Relaxed structures: Ga6TeS2Se3

Biaxial strain was applied to Ga6TeS2Se3 in the (0001) plane. Positive strain is tensile. The atoms and the rest of the lattice relaxed, so that the only stress is the imposed one.

Ga6TeS2Se3 (P321), -1.2% biaxial strain in the (0001) plane, relaxed in PBE+D3(BJ) (GPAW):
{"group": "P321", "cell": {"a": 6.445, "c": 16.148}, "sites": [["Ga", "2c", 0, 0, 0.0757], ["Ga", "2d", "1/3", "2/3", 0.0743], ["Ga", "2d", "1/3", "2/3", 0.9226], ["Ga", "6g", 0.0117, 0.6835, 0.4242], ["S", "2c", 0, 0, 0.3549], ["S", "2d", "1/3", "2/3", 0.3609], ["Se", "6g", 0.0034, 0.3345, 0.151], ["Te", "2d", "1/3", "2/3", 0.6625]]}

Ga6TeS2Se3 (P321), -2.4% biaxial strain in the (0001) plane, relaxed in PBE+D3(BJ) (GPAW):
{"group": "P321", "cell": {"a": 6.367, "c": 16.269}, "sites": [["Ga", "2c", 0, 0, 0.0751], ["Ga", "2d", "1/3", "2/3", 0.0735], ["Ga", "2d", "1/3", "2/3", 0.9231], ["Ga", "6g", 0.011, 0.6825, 0.4248], ["S", "2c", 0, 0, 0.3551], ["S", "2d", "1/3", "2/3", 0.3605], ["Se", "6g", 0.0037, 0.3346, 0.1511], ["Te", "2d", "1/3", "2/3", 0.6631]]}

Ga6TeS2Se3 (P321), -3.6% biaxial strain in the (0001) plane, relaxed in PBE+D3(BJ) (GPAW):
{"group": "P321", "cell": {"a": 6.289, "c": 16.387}, "sites": [["Ga", "2c", 0, 0, 0.0745], ["Ga", "2d", "1/3", "2/3", 0.0728], ["Ga", "2d", "1/3", "2/3", 0.9235], ["Ga", "6g", 0.0102, 0.6812, 0.4254], ["S", "2c", 0, 0, 0.3553], ["S", "2d", "1/3", "2/3", 0.36], ["Se", "6g", 0.0039, 0.3347, 0.1513], ["Te", "2d", "1/3", "2/3", 0.6637]]}

Ga6TeS2Se3 (P321), -3.6% biaxial strain in the (0001) plane, other dimensions held, relaxed in PBE+D3(BJ) (GPAW):
{"group": "P321", "cell": {"a": 6.289, "c": 16.029}, "sites": [["Ga", "2c", 0, 0, 0.0758], ["Ga", "2d", "1/3", "2/3", 0.0736], ["Ga", "2d", "1/3", "2/3", 0.9215], ["Ga", "6g", 0.0111, 0.6835, 0.424], ["S", "2c", 0, 0, 0.3514], ["S", "2d", "1/3", "2/3", 0.3577], ["Se", "6g", 0.0052, 0.3352, 0.1541], ["Te", "2d", "1/3", "2/3", 0.6654]]}
